Rh3Co5 (P2/m)

The starting structure is that of Co (Fm-3m), with 3/8 of the Co replaced by Rh in one ordered arrangement.

How was it computed?
VASP relaxed the cell in r2SCAN, with PBE PAW potentials (Co, Rh_pv), a 450 eV cutoff, Gaussian smearing of 0.1 eV. That geometry also served for BEEF-vdW (VASP). A copy was also relaxed with PBEsol (VASP) and the machine-learned potential SevenNet-0.

Computing times, on virtual CPUs of a shared Intel Xeon server
Method | k-points | One run
r2SCAN (VASP) | 9×14×5 | not given
r2SCAN (GPAW) | 9×14×5 | 27 min on 8 CPUs
PBEsol (VASP) | 9×14×5 | not given
BEEF-vdW (VASP) | 9×14×5 | not given
SevenNet-0 | n/a | under 1 s on 1 CPU
PBEsol+DMFT (w2dynamics) | 14×8×4 | not given
One run is the wall time to compute the 8-atom cell from scratch, at fixed geometry with those k-points, plus any analysis of its bands, orbitals and charges, which differs between methods. DMFT's k-points and times are for primitive cells, which can have fewer atoms, and one run covers its bands and all the iterations of its loop.

r2SCAN tends to overstate a metal's moments. BEEF-vdW is a GGA with nonlocal correlation for dispersion forces, fitted with surface chemistry in mind. The density of states is a broadened average over interpolated bands, and can be 20% or more from the value at the Fermi level itself. The spins were started parallel, and another order may lie lower.

Where are the atoms?
Monoclinic, P2/m (No. 10), with a = 4.433 Å, b = 2.630 Å, c = 8.590 Å, β = 99.9°
Co 1a (0, 0, 0), 2n (0.246, 1/2, 0.245), 1g (1/2, 0, 1/2), 1e (1/2, 1/2, 0)
Rh 2m (0.741, 0, 0.243), 1f (0, 1/2, 1/2)

What does the calculation predict?
Property | r2SCAN | PBEsol | SevenNet-0 | BEEF-vdW
Formation energy (eV/atom) | 0.023 | 0.086 | 0.063 | n/a
Spin moment per atom (μB) | 1.55 | 1.20 | n/a | 1.34
Volume per atom (Å³) | 12.33 | 11.79 | 12.08 | n/a
Bulk modulus (GPa) | n/a | n/a | 177 | n/a
Density of states within 0.4 eV of E_F (states/eV per atom) | 0.95 | 1.40 | n/a | 1.34

It has no band gap in r2SCAN, and the states at the Fermi level are mainly Co d and Rh d. Dynamical mean-field theory (PBEsol+DMFT in w2dynamics; U = 7.3 eV and J = 0.88 eV on Co d; U = 4.5 eV and J = 0.67 eV on Rh d) describes the paramagnet at 600 K. Such results depend on U and J. The paramagnet is a metal whose quasiparticles are damped, so its mass enhancement is rough. It has a mass enhancement of 2.3 and unscreened d moments of up to 1.0 μB.

What is known of its stability?
At 0 K, SevenNet-0 finds no imaginary vibration in a supercell of 64 atoms. In r2SCAN it is unstable against its elements.